Relaxed structures: Au2PdIn

Biaxial strain was applied to Au2PdIn in the (001) plane. Positive strain is tensile. The atoms and the rest of the lattice relaxed, so that the only stress is the imposed one.

Au2PdIn (P4/mmm), -1% biaxial strain in the (001) plane, relaxed in PBEsol (VASP):
{"group": "P4/mmm", "cell": {"a": 4.032, "c": 4.178}, "sites": [["Au", "2e", 0, 0.5, 0.5], ["In", "1c", 0.5, 0.5, 0], ["Pd", "1a", 0, 0, 0]]}

Au2PdIn (P4/mmm), -2% biaxial strain in the (001) plane, relaxed in PBEsol (VASP):
{"group": "P4/mmm", "cell": {"a": 3.991, "c": 4.255}, "sites": [["Au", "2e", 0, 0.5, 0.5], ["In", "1c", 0.5, 0.5, 0], ["Pd", "1a", 0, 0, 0]]}

Au2PdIn (P4/mmm), -3% biaxial strain in the (001) plane, relaxed in PBEsol (VASP):
{"group": "P4/mmm", "cell": {"a": 3.951, "c": 4.322}, "sites": [["Au", "2e", 0, 0.5, 0.5], ["In", "1c", 0.5, 0.5, 0], ["Pd", "1a", 0, 0, 0]]}

Au2PdIn (P4/mmm), -3% biaxial strain in the (001) plane, other dimensions held, relaxed in PBEsol (VASP):
{"group": "P4/mmm", "cell": {"a": 3.951, "c": 4.106}, "sites": [["Au", "2e", 0, 0.5, 0.5], ["In", "1c", 0.5, 0.5, 0], ["Pd", "1a", 0, 0, 0]]}
